Relaxed structures: Cu2SiSe2S

In Cu2SiSe2S, every Cu atom was replaced by Li, Ag or Au. Each began in the structure of Cu2SiSe2S, and the atoms and the lattice relaxed within its symmetry.

Cu2SiSe2S (Cmc21), relaxed in r2SCAN (VASP):
{"group": "Cmc2_1", "cell": {"a": 11.427, "b": 6.578, "c": 6.223}, "sites": [["Cu", "8b", 0.1507, 0.1733, 0.4932], ["S", "4a", 0, 0.3491, 0.3448], ["Se", "8b", 0.1635, 0.1767, 0.876], ["Si", "4a", 0, 0.3395, 0.9785]]}

Cu2SiSe2S (Cmc21), relaxed in PBEsol (VASP):
{"group": "Cmc2_1", "cell": {"a": 11.352, "b": 6.531, "c": 6.194}, "sites": [["Cu", "8b", 0.1508, 0.1743, 0.4934], ["S", "4a", 0, 0.3466, 0.3465], ["Se", "8b", 0.1655, 0.1739, 0.8747], ["Si", "4a", 0, 0.3384, 0.9788]]}

Cu2SiSe2S (Cmc21), relaxed in vdW-DF2 (VASP):
{"group": "Cmc2_1", "cell": {"a": 11.944, "b": 6.848, "c": 6.489}, "sites": [["Cu", "8b", 0.1514, 0.1707, 0.4938], ["S", "4a", 0, 0.3514, 0.3439], ["Se", "8b", 0.1616, 0.1798, 0.8766], ["Si", "4a", 0, 0.3413, 0.977]]}

Li2SiSe2S (Cmc21), relaxed in vdW-DF2 (VASP):
{"group": "Cmc2_1", "cell": {"a": 12.401, "b": 7.073, "c": 6.294}, "sites": [["Li", "8b", 0.1572, 0.1612, 0.4803], ["S", "4a", 0, 0.3601, 0.348], ["Se", "8b", 0.1548, 0.1941, 0.8862], ["Si", "4a", 0, 0.3443, 0.9805]]}

Li2SiSe2S (Cmc21), relaxed in HSE06 (VASP):
{"group": "Cmc2_1", "cell": {"a": 12.347, "b": 7.033, "c": 5.998}, "sites": [["Li", "8b", 0.1589, 0.158, 0.4698], ["S", "4a", 0, 0.364, 0.3538], ["Se", "8b", 0.1519, 0.1988, 0.8919], ["Si", "4a", 0, 0.346, 0.9844]]}

Ag2SiSe2S (Cmc21), relaxed in PBEsol (VASP):
{"group": "Cmc2_1", "cell": {"a": 11.87, "b": 7.092, "c": 6.415}, "sites": [["Ag", "8b", 0.1348, 0.1546, 0.5052], ["S", "4a", 0, 0.3741, 0.6792], ["Se", "8b", 0.1611, 0.1959, 0.1082], ["Si", "4a", 0, 0.3454, 0.0324]]}

Ag2SiSe2S (Cmc21), relaxed in vdW-DF2 (VASP):
{"group": "Cmc2_1", "cell": {"a": 12.685, "b": 7.509, "c": 6.638}, "sites": [["Ag", "8b", 0.1402, 0.1362, 0.5083], ["S", "4a", 0, 0.3741, 0.6768], ["Se", "8b", 0.155, 0.2141, 0.1076], ["Si", "4a", 0, 0.3569, 0.0299]]}

Au2SiSe2S (Cmc21), relaxed in PBEsol (VASP):
{"group": "Cmc2_1", "cell": {"a": 12.905, "b": 8.154, "c": 5.748}, "sites": [["Au", "8b", 0.1214, 0.0019, 0.4182], ["S", "4a", 0, 0.3836, 0.6977], ["Se", "8b", 0.1522, 0.2392, 0.165], ["Si", "4a", 0, 0.3694, 0.0743]]}

Au2SiSe2S (Cmc21), relaxed in vdW-DF2 (VASP):
{"group": "Cmc2_1", "cell": {"a": 13.456, "b": 8.351, "c": 6.119}, "sites": [["Au", "8b", 0.1299, 0.0049, 0.4158], ["S", "4a", 0, 0.3874, 0.7134], ["Se", "8b", 0.1519, 0.2432, 0.1577], ["Si", "4a", 0, 0.3719, 0.0779]]}

Au2SiSe2S (Cmc21), relaxed in HSE06 (VASP) (doubtful: it relaxed to a cell whose proportions differ from the given one's by over 8%):
{"group": "Cmc2_1", "cell": {"a": 14.528, "b": 8.112, "c": 5.921}, "sites": [["Au", "8b", 0.1162, 0.0032, 0.5875], ["S", "4a", 0, 0.3896, 0.2834], ["Se", "8b", 0.1363, 0.2378, 0.8426], ["Si", "4a", 0, 0.3674, 0.9181]]}
